Relaxed structures: C3H7PO2

Hydrostatic pressure was applied to C3H7PO2. The atoms and the lattice relaxed at each pressure.

C3H7PO2 (P-1), relaxed in HSE06+D3 (VASP):
{"group": "P-1", "cell": {"a": 5.77, "b": 6.759, "c": 7.827, "alpha": 99.93, "beta": 100.17, "gamma": 107.92}, "sites": [["C", "2i", 0.1997, 0.2203, 0.3167], ["C", "2i", 0.3568, 0.2657, 0.7946], ["C", "2i", 0.3671, 0.1882, 0.6054], ["H", "2i", 0.1068, 0.8378, 0.9578], ["H", "2i", 0.164, 0.2151, 0.8086], ["H", "2i", 0.198, 0.7104, 0.7255], ["H", "2i", 0.297, 0.0139, 0.5624], ["H", "2i", 0.4374, 0.44, 0.8379], ["H", "2i", 0.4424, 0.7528, 0.4123], ["H", "2i", 0.4637, 0.1987, 0.8825], ["O", "2i", 0.209, 0.2673, 0.4908], ["O", "2i", 0.3203, 0.1227, 0.2511], ["P", "2i", 0.0018, 0.3412, 0.19]]}

C3H7PO2 (P-1), relaxed in r2SCAN+D3(BJ) (our DFT code):
{"group": "P-1", "cell": {"a": 5.689, "b": 6.595, "c": 7.756, "alpha": 99.69, "beta": 99.55, "gamma": 108.72}, "sites": [["C", "2i", 0.1987, 0.2188, 0.3169], ["C", "2i", 0.358, 0.2664, 0.798], ["C", "2i", 0.3684, 0.1873, 0.6073], ["H", "2i", 0.1102, 0.8425, 0.9599], ["H", "2i", 0.1618, 0.2136, 0.813], ["H", "2i", 0.206, 0.7126, 0.7267], ["H", "2i", 0.2954, 0.0082, 0.5634], ["H", "2i", 0.4385, 0.7507, 0.4129], ["H", "2i", 0.4409, 0.4455, 0.8405], ["H", "2i", 0.4661, 0.1983, 0.8861], ["O", "2i", 0.2072, 0.2691, 0.4928], ["O", "2i", 0.3212, 0.1192, 0.252], ["P", "2i", 0.0005, 0.6575, 0.8118]]}

C3H7PO2 (P-1), at 1 GPa, relaxed in HSE06+D3 (VASP):
{"group": "P-1", "cell": {"a": 5.583, "b": 6.496, "c": 7.603, "alpha": 99.74, "beta": 99.15, "gamma": 108.54}, "sites": [["C", "2i", 0.1979, 0.2244, 0.3148], ["C", "2i", 0.3589, 0.2639, 0.8024], ["C", "2i", 0.369, 0.1865, 0.6075], ["H", "2i", 0.1179, 0.8343, 0.9618], ["H", "2i", 0.1596, 0.2136, 0.8187], ["H", "2i", 0.2087, 0.7014, 0.7208], ["H", "2i", 0.2928, 0.0053, 0.5617], ["H", "2i", 0.4338, 0.753, 0.4127], ["H", "2i", 0.4465, 0.445, 0.8475], ["H", "2i", 0.4652, 0.1903, 0.8901], ["O", "2i", 0.2099, 0.2736, 0.494], ["O", "2i", 0.3195, 0.1211, 0.2453], ["P", "2i", 0.0037, 0.6482, 0.8115]]}

C3H7PO2 (P-1), at 1 GPa, relaxed in rVV10 (our DFT code):
{"group": "P-1", "cell": {"a": 5.552, "b": 6.332, "c": 7.59, "alpha": 99.76, "beta": 97.87, "gamma": 109.55}, "sites": [["C", "2i", 0.1941, 0.2217, 0.3135], ["C", "2i", 0.3647, 0.2695, 0.8055], ["C", "2i", 0.3716, 0.1872, 0.6086], ["H", "2i", 0.1251, 0.8405, 0.9623], ["H", "2i", 0.1636, 0.2154, 0.8269], ["H", "2i", 0.2176, 0.7028, 0.7186], ["H", "2i", 0.2924, 0.9993, 0.5634], ["H", "2i", 0.4302, 0.7481, 0.4174], ["H", "2i", 0.4535, 0.4577, 0.8484], ["H", "2i", 0.4746, 0.196, 0.8919], ["O", "2i", 0.2064, 0.2762, 0.4958], ["O", "2i", 0.3174, 0.1146, 0.2431], ["P", "2i", 0.0075, 0.645, 0.8123]]}

C3H7PO2 (P-1), at 1 GPa, relaxed in r2SCAN+D3(BJ) (our DFT code):
{"group": "P-1", "cell": {"a": 5.582, "b": 6.284, "c": 7.546, "alpha": 99.13, "beta": 97.73, "gamma": 109.61}, "sites": [["C", "2i", 0.1959, 0.2212, 0.3158], ["C", "2i", 0.3645, 0.2701, 0.8048], ["C", "2i", 0.372, 0.189, 0.6087], ["H", "2i", 0.1178, 0.8417, 0.9596], ["H", "2i", 0.1661, 0.2131, 0.8269], ["H", "2i", 0.2105, 0.7035, 0.7176], ["H", "2i", 0.2965, 0.0014, 0.5654], ["H", "2i", 0.4324, 0.7452, 0.4182], ["H", "2i", 0.4484, 0.4581, 0.8455], ["H", "2i", 0.4759, 0.1989, 0.8916], ["O", "2i", 0.2083, 0.276, 0.4962], ["O", "2i", 0.3175, 0.1144, 0.2466], ["P", "2i", 0.0033, 0.6477, 0.8116]]}

C3H7PO2 (P-1), at 2 GPa, relaxed in HSE06+D3 (VASP):
{"group": "P-1", "cell": {"a": 5.464, "b": 6.319, "c": 7.456, "alpha": 99.35, "beta": 97.85, "gamma": 109.24}, "sites": [["C", "2i", 0.1967, 0.2253, 0.3143], ["C", "2i", 0.3601, 0.2645, 0.8074], ["C", "2i", 0.3718, 0.1876, 0.6094], ["H", "2i", 0.125, 0.8343, 0.961], ["H", "2i", 0.1564, 0.2128, 0.8265], ["H", "2i", 0.2124, 0.6948, 0.7138], ["H", "2i", 0.2927, 0.0014, 0.563], ["H", "2i", 0.4263, 0.7499, 0.4134], ["H", "2i", 0.4511, 0.4505, 0.8525], ["H", "2i", 0.4659, 0.1873, 0.8948], ["O", "2i", 0.2127, 0.2793, 0.4967], ["O", "2i", 0.3166, 0.1153, 0.2422], ["P", "2i", 0.0052, 0.6425, 0.8114]]}

C3H7PO2 (P-1), at 2 GPa, relaxed in rVV10 (our DFT code):
{"group": "P-1", "cell": {"a": 5.436, "b": 6.217, "c": 7.457, "alpha": 99.26, "beta": 95.99, "gamma": 110.02}, "sites": [["C", "2i", 0.1882, 0.2182, 0.3144], ["C", "2i", 0.3705, 0.2752, 0.8105], ["C", "2i", 0.3778, 0.1925, 0.6107], ["H", "2i", 0.1369, 0.8447, 0.9572], ["H", "2i", 0.1664, 0.2169, 0.838], ["H", "2i", 0.2258, 0.7002, 0.7074], ["H", "2i", 0.3002, 0.0017, 0.568], ["H", "2i", 0.4208, 0.7396, 0.4212], ["H", "2i", 0.4569, 0.4665, 0.8501], ["H", "2i", 0.4863, 0.2033, 0.8959], ["O", "2i", 0.2074, 0.2808, 0.4993], ["O", "2i", 0.3083, 0.1034, 0.2411], ["P", "2i", 0.0143, 0.6453, 0.8099]]}

C3H7PO2 (P-1), at 2 GPa, relaxed in r2SCAN+D3(BJ) (our DFT code):
{"group": "P-1", "cell": {"a": 5.458, "b": 6.164, "c": 7.413, "alpha": 98.75, "beta": 96.17, "gamma": 110.09}, "sites": [["C", "2i", 0.1904, 0.2187, 0.3162], ["C", "2i", 0.3701, 0.275, 0.8097], ["C", "2i", 0.377, 0.1929, 0.6104], ["H", "2i", 0.1301, 0.8447, 0.9561], ["H", "2i", 0.1683, 0.2151, 0.8372], ["H", "2i", 0.2194, 0.7003, 0.7078], ["H", "2i", 0.3017, 0.0021, 0.569], ["H", "2i", 0.4238, 0.7386, 0.4217], ["H", "2i", 0.4539, 0.4664, 0.848], ["H", "2i", 0.4862, 0.2042, 0.8955], ["O", "2i", 0.2085, 0.2799, 0.4994], ["O", "2i", 0.3099, 0.1051, 0.2443], ["P", "2i", 0.0101, 0.6467, 0.8097]]}

C3H7PO2 (P-1), at 3 GPa, relaxed in HSE06+D3 (VASP):
{"group": "P-1", "cell": {"a": 5.379, "b": 6.177, "c": 7.331, "alpha": 98.48, "beta": 96.0, "gamma": 109.88}, "sites": [["C", "2i", 0.19, 0.2206, 0.3141], ["C", "2i", 0.3681, 0.273, 0.8113], ["C", "2i", 0.378, 0.1933, 0.6107], ["H", "2i", 0.1368, 0.8402, 0.9564], ["H", "2i", 0.1626, 0.2162, 0.8377], ["H", "2i", 0.2189, 0.6926, 0.7042], ["H", "2i", 0.3012, 0.0033, 0.5693], ["H", "2i", 0.4186, 0.7406, 0.4198], ["H", "2i", 0.4554, 0.4631, 0.8508], ["H", "2i", 0.4812, 0.1988, 0.8983], ["O", "2i", 0.2125, 0.2825, 0.4986], ["O", "2i", 0.3067, 0.1033, 0.2403], ["P", "2i", 0.0115, 0.6435, 0.8109]]}

C3H7PO2 (P-1), at 3 GPa, relaxed in rVV10 (our DFT code):
{"group": "P-1", "cell": {"a": 5.353, "b": 6.131, "c": 7.355, "alpha": 98.78, "beta": 94.99, "gamma": 110.29}, "sites": [["C", "2i", 0.1863, 0.217, 0.3142], ["C", "2i", 0.3709, 0.2762, 0.8138], ["C", "2i", 0.3804, 0.1939, 0.6121], ["H", "2i", 0.1434, 0.8457, 0.9553], ["H", "2i", 0.1636, 0.2161, 0.8435], ["H", "2i", 0.2282, 0.6952, 0.7017], ["H", "2i", 0.3024, 0.0009, 0.5705], ["H", "2i", 0.415, 0.7367, 0.4223], ["H", "2i", 0.4574, 0.4696, 0.8519], ["H", "2i", 0.4881, 0.2037, 0.8995], ["O", "2i", 0.2086, 0.2836, 0.5008], ["O", "2i", 0.3048, 0.0971, 0.2398], ["P", "2i", 0.0159, 0.6432, 0.8102]]}

C3H7PO2 (P-1), at 3 GPa, relaxed in r2SCAN+D3(BJ) (our DFT code):
{"group": "P-1", "cell": {"a": 5.37, "b": 6.075, "c": 7.309, "alpha": 98.32, "beta": 95.21, "gamma": 110.38}, "sites": [["C", "2i", 0.1885, 0.2174, 0.3156], ["C", "2i", 0.3704, 0.2759, 0.8132], ["C", "2i", 0.3793, 0.194, 0.6119], ["H", "2i", 0.137, 0.8456, 0.9552], ["H", "2i", 0.1651, 0.214, 0.8428], ["H", "2i", 0.2218, 0.6943, 0.7029], ["H", "2i", 0.3035, 0.0008, 0.5713], ["H", "2i", 0.4181, 0.7359, 0.4226], ["H", "2i", 0.4542, 0.4697, 0.85], ["H", "2i", 0.4881, 0.2046, 0.8994], ["O", "2i", 0.2091, 0.2824, 0.5007], ["O", "2i", 0.3069, 0.099, 0.2427], ["P", "2i", 0.0115, 0.6443, 0.8107]]}

C3H7PO2 (P-1), at 4 GPa, relaxed in HSE06+D3 (VASP):
{"group": "P-1", "cell": {"a": 5.314, "b": 6.078, "c": 7.257, "alpha": 98.11, "beta": 95.2, "gamma": 110.07}, "sites": [["C", "2i", 0.1863, 0.2188, 0.3143], ["C", "2i", 0.3709, 0.2754, 0.8138], ["C", "2i", 0.3801, 0.1948, 0.6115], ["H", "2i", 0.1402, 0.8409, 0.9565], ["H", "2i", 0.1638, 0.2166, 0.8436], ["H", "2i", 0.2261, 0.6935, 0.7023], ["H", "2i", 0.3041, 0.0022, 0.5717], ["H", "2i", 0.4146, 0.7371, 0.422], ["H", "2i", 0.4577, 0.4683, 0.8515], ["H", "2i", 0.4873, 0.2012, 0.9004], ["O", "2i", 0.2113, 0.284, 0.4998], ["O", "2i", 0.3021, 0.0973, 0.2397], ["P", "2i", 0.0151, 0.6425, 0.8109]]}

C3H7PO2 (P-1), at 4 GPa, relaxed in rVV10 (our DFT code):
{"group": "P-1", "cell": {"a": 5.299, "b": 6.046, "c": 7.294, "alpha": 98.65, "beta": 94.46, "gamma": 110.53}, "sites": [["C", "2i", 0.1855, 0.216, 0.314], ["C", "2i", 0.3717, 0.2775, 0.816], ["C", "2i", 0.3815, 0.194, 0.6131], ["H", "2i", 0.1472, 0.8466, 0.9549], ["H", "2i", 0.1623, 0.2164, 0.8472], ["H", "2i", 0.229, 0.6917, 0.698], ["H", "2i", 0.3026, 0.9985, 0.5719], ["H", "2i", 0.4116, 0.7354, 0.4227], ["H", "2i", 0.4588, 0.4736, 0.853], ["H", "2i", 0.4902, 0.2047, 0.902], ["O", "2i", 0.2087, 0.2849, 0.5017], ["O", "2i", 0.3038, 0.093, 0.2391], ["P", "2i", 0.0164, 0.6413, 0.8102]]}

C3H7PO2 (P-1), at 4 GPa, relaxed in r2SCAN+D3(BJ) (our DFT code):
{"group": "P-1", "cell": {"a": 5.299, "b": 5.997, "c": 7.237, "alpha": 98.03, "beta": 94.58, "gamma": 110.61}, "sites": [["C", "2i", 0.1862, 0.2163, 0.3155], ["C", "2i", 0.3713, 0.2766, 0.8156], ["C", "2i", 0.3809, 0.1947, 0.6128], ["H", "2i", 0.1412, 0.846, 0.9554], ["H", "2i", 0.1632, 0.2138, 0.8469], ["H", "2i", 0.2267, 0.6927, 0.7008], ["H", "2i", 0.3047, 0.9993, 0.5729], ["H", "2i", 0.4138, 0.7335, 0.4234], ["H", "2i", 0.456, 0.4727, 0.8517], ["H", "2i", 0.4902, 0.2044, 0.902], ["O", "2i", 0.2086, 0.2839, 0.5017], ["O", "2i", 0.3042, 0.0944, 0.242], ["P", "2i", 0.0137, 0.6426, 0.8112]]}
